Monoclinic Zr6N5O from first principles

The starting structure is a calculated one from the Alexandria database (agm006120243).

How was it computed?
VASP relaxed the cell in r2SCAN, with PBE PAW potentials (N, O, Zr_sv), a 520 eV cutoff, Gaussian smearing of 0.1 eV. A copy was also relaxed with PBEsol (Quantum ESPRESSO) and the machine-learned potential MACE-MPA-0.

Computing times, on virtual CPUs of a shared Intel Xeon server
Method | k-points | One run
r2SCAN (VASP) | 7×7×6 | not given
r2SCAN (GPAW) | 7×7×6 | 26 min on 8 CPUs
PBEsol (Quantum ESPRESSO) | 7×7×6 | not given
OFR2 (VASP) | 7×7×6 | not given
TM (VASP) | 7×7×6 | not given
MACE-MPA-0 | n/a | under 1 s on 1 CPU
One run is the wall time to compute the 12-atom cell from scratch, at fixed geometry with those k-points, plus any analysis of its bands, orbitals and charges, which differs between methods.

The density of states is a broadened average over interpolated bands, and can be 20% or more from the value at the Fermi level itself.

What does the calculation predict?
Formation energy (eV/atom): r2SCAN gives −2.110, PBEsol gives −2.085, MACE-MPA-0 gives −1.876
Volume per atom (Å³): r2SCAN gives 12.10, PBEsol gives 11.82, MACE-MPA-0 gives 12.35
Bulk modulus (GPa): MACE-MPA-0 gives 230
Density of states within 0.4 eV of E_F (states/eV per atom): r2SCAN gives 0.34, PBEsol gives 0.35

It has no band gap in r2SCAN, and the states at the Fermi level are mainly Zr d.

What is known of its stability?
At 0 K, MACE-MPA-0 finds no imaginary vibration at the zone centre.

Where are the atoms?
data_Zr6N5O
_symmetry_space_group_name_H-M 'C2/m'
_symmetry_Int_Tables_number 12
_cell_length_a 5.625
_cell_length_b 9.753
_cell_length_c 5.617
_cell_angle_alpha 90
_cell_angle_beta 109.5
_cell_angle_gamma 90
loop_
_atom_site_label
_atom_site_fract_x
_atom_site_fract_y
_atom_site_fract_z
N1 0 0.5 0.5
N2 0 0.3351 0
N3 0 0.1635 0.5
O1 0 0 0
Zr1 0.2581 0 0.7385
Zr2 0.2576 0.1729 0.2565